Relaxed structures: MgZnS2

One point defect at a time was put into MgZnS2: S vacancy; Zn vacancy; Mg-on-Zn antisite. The perfect cell has 32 atoms. Its lattice was held, and the atoms relaxed.

MgZnS2 (I-42d), relaxed in vdW-DF3-opt2 (Quantum ESPRESSO):
{"group": "I-42d", "cell": {"a": 5.54, "c": 10.996}, "sites": [["Mg", "4a", 0, 0, 0], ["S", "8d", 0.2344, 0.25, 0.625], ["Zn", "4b", 0, 0, 0.5]]}

A neutral S vacancy in MgZnS2 (I-42d), 32-atom cell, relaxed in r2SCAN (our DFT code):
{"group": "C2", "cell": {"a": 11.076, "b": 11.076, "c": 12.323, "beta": 116.71}, "sites": [["Mg", "4c", 0.1837, 0.6879, 0.1348], ["Mg", "4c", 0.1886, 0.1866, 0.1216], ["Mg", "4c", 0.192, 0.435, 0.627], ["Mg", "4c", 0.1931, 0.9363, 0.6229], ["S", "2a", 0, 0.0517, 0], ["S", "2a", 0, 0.555, 0], ["S", "2b", 0, 0.3044, 0.5], ["S", "4c", 0.1091, 0.8083, 0.263], ["S", "4c", 0.1166, 0.5661, 0.7438], ["S", "4c", 0.1174, 0.3102, 0.2494], ["S", "4c", 0.1185, 0.0583, 0.746], ["S", "4c", 0.2457, 0.5726, 0.5004], ["S", "4c", 0.2497, 0.3188, 0.9925], ["Zn", "4c", 0.0443, 0.702, 0.4079], ["Zn", "4c", 0.0624, 0.9338, 0.8734], ["Zn", "4c", 0.0625, 0.4414, 0.8711], ["Zn", "4c", 0.0627, 0.1852, 0.3761]]}

A neutral S vacancy in MgZnS2 (I-42d), 32-atom cell, relaxed in PBEsol (our DFT code):
{"group": "C2", "cell": {"a": 11.04, "b": 11.04, "c": 12.259, "beta": 116.76}, "sites": [["Mg", "4c", 0.1843, 0.6873, 0.1361], ["Mg", "4c", 0.187, 0.9318, 0.6182], ["Mg", "4c", 0.1884, 0.1876, 0.1211], ["Mg", "4c", 0.1917, 0.4358, 0.6266], ["S", "2a", 0, 0.051, 0], ["S", "2a", 0, 0.5543, 0], ["S", "2b", 0, 0.3035, 0.5], ["S", "4c", 0.108, 0.809, 0.2633], ["S", "4c", 0.1152, 0.5674, 0.7433], ["S", "4c", 0.1171, 0.0572, 0.7449], ["S", "4c", 0.1174, 0.3107, 0.2503], ["S", "4c", 0.2454, 0.5739, 0.4994], ["S", "4c", 0.2492, 0.3203, 0.9911], ["Zn", "4c", 0.0459, 0.7018, 0.4063], ["Zn", "4c", 0.0613, 0.4418, 0.8701], ["Zn", "4c", 0.0628, 0.185, 0.376], ["Zn", "4c", 0.0631, 0.9343, 0.8737]]}

A neutral Zn vacancy in MgZnS2 (I-42d), 32-atom cell, spin-polarized, relaxed in r2SCAN (our DFT code):
{"group": "I-4", "cell": {"a": 7.832, "c": 22.016}, "sites": [["Mg", "4e", 0, 0, 0.2551], ["Mg", "4f", 0, 0.5, 0.5026], ["Mg", "8g", 0.248, 0.7506, 0.1245], ["S", "8g", 0.0064, 0.2449, 0.0602], ["S", "8g", 0.0069, 0.7385, 0.3139], ["S", "8g", 0.0087, 0.2405, 0.5634], ["S", "8g", 0.0104, 0.7625, 0.8155], ["Zn", "2a", 0, 0, 0], ["Zn", "2b", 0, 0, 0.5], ["Zn", "2c", 0, 0.5, 0.25], ["Zn", "8g", 0.2451, 0.2509, 0.124]]}

A neutral Zn vacancy in MgZnS2 (I-42d), 32-atom cell, spin-polarized, relaxed in PBEsol (our DFT code):
{"group": "I-4", "cell": {"a": 7.806, "c": 21.893}, "sites": [["Mg", "4e", 0, 0, 0.2521], ["Mg", "4f", 0, 0.5, 0.5003], ["Mg", "8g", 0.2454, 0.252, 0.8738], ["S", "8g", 0.0073, 0.2408, 0.0622], ["S", "8g", 0.0077, 0.7392, 0.3135], ["S", "8g", 0.0104, 0.2409, 0.5626], ["S", "8g", 0.0121, 0.7458, 0.8121], ["Zn", "2a", 0, 0, 0], ["Zn", "2b", 0, 0, 0.5], ["Zn", "2c", 0, 0.5, 0.25], ["Zn", "8g", 0.2477, 0.7518, 0.8743]]}

A neutral Mg-on-Zn antisite in MgZnS2 (I-42d), 32-atom cell, relaxed in r2SCAN (our DFT code):
{"group": "I-4", "cell": {"a": 7.832, "c": 22.016}, "sites": [["Mg", "2d", 0, 0.5, 0.75], ["Mg", "4e", 0, 0, 0.2497], ["Mg", "4f", 0, 0.5, 0.5019], ["Mg", "8g", 0.2473, 0.7478, 0.1241], ["S", "8g", 0.0073, 0.7493, 0.8151], ["S", "8g", 0.0074, 0.2407, 0.563], ["S", "8g", 0.0078, 0.7423, 0.3124], ["S", "8g", 0.008, 0.2446, 0.061], ["Zn", "2a", 0, 0, 0], ["Zn", "2b", 0, 0, 0.5], ["Zn", "2c", 0, 0.5, 0.25], ["Zn", "8g", 0.2479, 0.252, 0.1241]]}

A neutral Mg-on-Zn antisite in MgZnS2 (I-42d), 32-atom cell, relaxed in PBEsol (our DFT code):
{"group": "I-4", "cell": {"a": 7.806, "c": 21.893}, "sites": [["Mg", "2d", 0, 0.5, 0.75], ["Mg", "4e", 0, 0, 0.2497], ["Mg", "4f", 0, 0.5, 0.5023], ["Mg", "8g", 0.2468, 0.7473, 0.1239], ["S", "8g", 0.0082, 0.7493, 0.8155], ["S", "8g", 0.0083, 0.2393, 0.5631], ["S", "8g", 0.009, 0.7412, 0.3124], ["S", "8g", 0.0092, 0.244, 0.0608], ["Zn", "2a", 0, 0, 0], ["Zn", "2b", 0, 0, 0.5], ["Zn", "2c", 0, 0.5, 0.25], ["Zn", "8g", 0.2477, 0.2523, 0.124]]}

A neutral Mg-on-Zn antisite in MgZnS2 (I-42d), 32-atom cell, relaxed in vdW-DF3-opt2 (Quantum ESPRESSO):
{"group": "I-4", "cell": {"a": 7.835, "c": 21.993}, "sites": [["Mg", "2d", 0, 0.5, 0.75], ["Mg", "4e", 0, 0, 0.2497], ["Mg", "4f", 0, 0.5, 0.502], ["Mg", "8g", 0.247, 0.7476, 0.124], ["S", "8g", 0.0073, 0.7493, 0.8152], ["S", "8g", 0.0074, 0.2405, 0.5631], ["S", "8g", 0.0079, 0.7421, 0.3124], ["S", "8g", 0.0083, 0.2447, 0.061], ["Zn", "2a", 0, 0, 0], ["Zn", "2b", 0, 0, 0.5], ["Zn", "2c", 0, 0.5, 0.25], ["Zn", "8g", 0.2479, 0.252, 0.1241]]}
